Relaxed structures: CdMnSe2

In CdMnSe2, every Cd atom was replaced by Zn or Hg. Each began in the structure of CdMnSe2, and the atoms and the lattice relaxed within its symmetry.

ZnMnSe2 (R3m), held on the lattice of CdMnSe2, spin-polarized, relaxed in PBE (GPAW):
{"group": "R3m", "cell": {"a": 4.285, "c": 20.805}, "sites": [["Mn", "3a", 0, 0, 0.5], ["Se", "3a", 0, 0, 0.1235], ["Se", "3a", 0, 0, 0.6263], ["Zn", "3a", 0, 0, 0.0002]]}
